Relaxed structures: Mg4Zn4S5Se3

One point defect at a time was put into Mg4Zn4S5Se3: Zn vacancy (site 1 of 4); Se vacancy (site 3 of 3). The perfect cell has 48 atoms. Its lattice was held, and the atoms relaxed.

Mg4Zn4S5Se3 (P3m1), relaxed in r2SCAN+rVV10:
{"group": "P3m1", "cell": {"a": 3.96, "c": 26.011}, "sites": [["Mg", "1a", 0, 0, 0.0004], ["Mg", "1b", "1/3", "2/3", 0.1378], ["Mg", "1c", "2/3", "1/3", 0.6216], ["Mg", "1c", "2/3", "1/3", 0.8633], ["S", "1b", "1/3", "2/3", 0.2852], ["S", "1b", "1/3", "2/3", 0.6524], ["S", "1c", "2/3", "1/3", 0.1688], ["S", "1c", "2/3", "1/3", 0.5275], ["S", "1c", "2/3", "1/3", 0.7693], ["Se", "1a", 0, 0, 0.4067], ["Se", "1a", 0, 0, 0.9021], ["Se", "1b", "1/3", "2/3", 0.0394], ["Zn", "1a", 0, 0, 0.5005], ["Zn", "1b", "1/3", "2/3", 0.3746], ["Zn", "1b", "1/3", "2/3", 0.7417], ["Zn", "1c", "2/3", "1/3", 0.2583]]}

A neutral Zn vacancy (site 1 of 4) in Mg4Zn4S5Se3 (P3m1), 48-atom cell, spin-polarized, relaxed in r2SCAN:
{"group": "P31m", "cell": {"a": 6.886, "c": 26.089}, "sites": [["Mg", "1a", 0, 0, 0.136], ["Mg", "1a", 0, 0, 0.3779], ["Mg", "2b", "1/3", "2/3", 0.1361], ["Mg", "2b", "1/3", "2/3", 0.3781], ["Mg", "3c", 0, 0.3258, 0.8606], ["Mg", "3c", 0, 0.6666, 0.9988], ["S", "1a", 0, 0, 0.2304], ["S", "1a", 0, 0, 0.4723], ["S", "1a", 0, 0, 0.8279], ["S", "2b", "1/3", "2/3", 0.2304], ["S", "2b", "1/3", "2/3", 0.4726], ["S", "2b", "1/3", "2/3", 0.8331], ["S", "3c", 0, 0.3335, 0.3476], ["S", "3c", 0, 0.3613, 0.7147], ["Se", "3c", 0, 0.3329, 0.9601], ["Se", "3c", 0, 0.6666, 0.0976], ["Se", "3c", 0, 0.669, 0.5937], ["Zn", "2b", "1/3", "2/3", 0.7447], ["Zn", "3c", 0, 0.3334, 0.2579], ["Zn", "3c", 0, 0.3335, 0.6279], ["Zn", "3c", 0, 0.6669, 0.4996]]}

A neutral Zn vacancy (site 1 of 4) in Mg4Zn4S5Se3 (P3m1), 48-atom cell, spin-polarized, relaxed in PBEsol (doubtful):
{"group": "P31m", "cell": {"a": 6.85, "c": 26.033}, "sites": [["Mg", "1a", 0, 0, 0.6208], ["Mg", "1a", 0, 0, 0.8631], ["Mg", "2b", "1/3", "2/3", 0.6207], ["Mg", "2b", "1/3", "2/3", 0.8631], ["Mg", "3c", 0, 0.3333, 0.0017], ["Mg", "3c", 0, 0.675, 0.1425], ["S", "1a", 0, 0, 0.1754], ["S", "1a", 0, 0, 0.5263], ["S", "1a", 0, 0, 0.7686], ["S", "2b", "1/3", "2/3", 0.1691], ["S", "2b", "1/3", "2/3", 0.5261], ["S", "2b", "1/3", "2/3", 0.7686], ["S", "3c", 0, 0.6506, 0.2841], ["S", "3c", 0, 0.6665, 0.652], ["Se", "3c", 0, 0.331, 0.4054], ["Se", "3c", 0, 0.3334, 0.9028], ["Se", "3c", 0, 0.6671, 0.0419], ["Zn", "2b", "1/3", "2/3", 0.2584], ["Zn", "3c", 0, 0.3332, 0.4992], ["Zn", "3c", 0, 0.6659, 0.3704], ["Zn", "3c", 0, 0.6666, 0.7413]]}

A neutral Zn vacancy (site 1 of 4) in Mg4Zn4S5Se3 (P3m1), 48-atom cell, spin-polarized, relaxed in r2SCAN+rVV10:
{"group": "P31m", "cell": {"a": 6.86, "c": 26.011}, "sites": [["Mg", "1a", 0, 0, 0.1361], ["Mg", "1a", 0, 0, 0.3783], ["Mg", "2b", "1/3", "2/3", 0.1362], ["Mg", "2b", "1/3", "2/3", 0.3785], ["Mg", "3c", 0, 0.3238, 0.8599], ["Mg", "3c", 0, 0.6663, 0.9985], ["S", "1a", 0, 0, 0.2305], ["S", "1a", 0, 0, 0.4728], ["S", "1a", 0, 0, 0.8251], ["S", "2b", "1/3", "2/3", 0.2305], ["S", "2b", "1/3", "2/3", 0.473], ["S", "2b", "1/3", "2/3", 0.8331], ["S", "3c", 0, 0.3334, 0.3477], ["S", "3c", 0, 0.3572, 0.7152], ["Se", "3c", 0, 0.3324, 0.9595], ["Se", "3c", 0, 0.6665, 0.0973], ["Se", "3c", 0, 0.6684, 0.5941], ["Zn", "2b", "1/3", "2/3", 0.7445], ["Zn", "3c", 0, 0.3328, 0.6283], ["Zn", "3c", 0, 0.3333, 0.258], ["Zn", "3c", 0, 0.6667, 0.5]]}

A neutral Se vacancy (site 3 of 3) in Mg4Zn4S5Se3 (P3m1), 48-atom cell, relaxed in r2SCAN:
{"group": "P31m", "cell": {"a": 6.886, "c": 26.089}, "sites": [["Mg", "1a", 0, 0, 0.0119], ["Mg", "2b", "1/3", "2/3", 0.0015], ["Mg", "3c", 0, 0.291, 0.1311], ["Mg", "3c", 0, 0.3328, 0.3758], ["Mg", "3c", 0, 0.6692, 0.8659], ["S", "3c", 0, 0.3303, 0.2259], ["S", "3c", 0, 0.3332, 0.4708], ["S", "3c", 0, 0.3351, 0.8342], ["S", "3c", 0, 0.6658, 0.3443], ["S", "3c", 0, 0.6669, 0.7163], ["Se", "1a", 0, 0, 0.5934], ["Se", "2b", "1/3", "2/3", 0.0996], ["Se", "2b", "1/3", "2/3", 0.5933], ["Se", "3c", 0, 0.6757, 0.9654], ["Zn", "1a", 0, 0, 0.4987], ["Zn", "2b", "1/3", "2/3", 0.4987], ["Zn", "3c", 0, 0.3338, 0.7441], ["Zn", "3c", 0, 0.6666, 0.2543], ["Zn", "3c", 0, 0.6667, 0.6262]]}

A neutral Se vacancy (site 3 of 3) in Mg4Zn4S5Se3 (P3m1), 48-atom cell, relaxed in PBEsol:
{"group": "P31m", "cell": {"a": 6.85, "c": 26.033}, "sites": [["Mg", "1a", 0, 0, 0.9867], ["Mg", "2b", "1/3", "2/3", 0.9983], ["Mg", "3c", 0, 0.3305, 0.1345], ["Mg", "3c", 0, 0.6672, 0.6238], ["Mg", "3c", 0, 0.7115, 0.8684], ["S", "3c", 0, 0.333, 0.2841], ["S", "3c", 0, 0.3343, 0.6559], ["S", "3c", 0, 0.6646, 0.1668], ["S", "3c", 0, 0.6668, 0.5286], ["S", "3c", 0, 0.6695, 0.7736], ["Se", "1a", 0, 0, 0.4067], ["Se", "2b", "1/3", "2/3", 0.4067], ["Se", "2b", "1/3", "2/3", 0.9], ["Se", "3c", 0, 0.3225, 0.0349], ["Zn", "1a", 0, 0, 0.5011], ["Zn", "2b", "1/3", "2/3", 0.5012], ["Zn", "3c", 0, 0.3333, 0.7456], ["Zn", "3c", 0, 0.3333, 0.3738], ["Zn", "3c", 0, 0.6662, 0.2566]]}

A neutral Se vacancy (site 3 of 3) in Mg4Zn4S5Se3 (P3m1), 48-atom cell, relaxed in r2SCAN+rVV10:
{"group": "P31m", "cell": {"a": 6.86, "c": 26.011}, "sites": [["Mg", "1a", 0, 0, 0.0125], ["Mg", "2b", "1/3", "2/3", 0.0015], ["Mg", "3c", 0, 0.2897, 0.1311], ["Mg", "3c", 0, 0.3328, 0.376], ["Mg", "3c", 0, 0.6693, 0.8659], ["S", "3c", 0, 0.3303, 0.2259], ["S", "3c", 0, 0.3332, 0.471], ["S", "3c", 0, 0.3352, 0.834], ["S", "3c", 0, 0.6658, 0.3443], ["S", "3c", 0, 0.667, 0.7162], ["Se", "1a", 0, 0, 0.5933], ["Se", "2b", "1/3", "2/3", 0.0997], ["Se", "2b", "1/3", "2/3", 0.5933], ["Se", "3c", 0, 0.6763, 0.9654], ["Zn", "1a", 0, 0, 0.4988], ["Zn", "2b", "1/3", "2/3", 0.4987], ["Zn", "3c", 0, 0.3338, 0.7438], ["Zn", "3c", 0, 0.6664, 0.2543], ["Zn", "3c", 0, 0.6667, 0.6262]]}
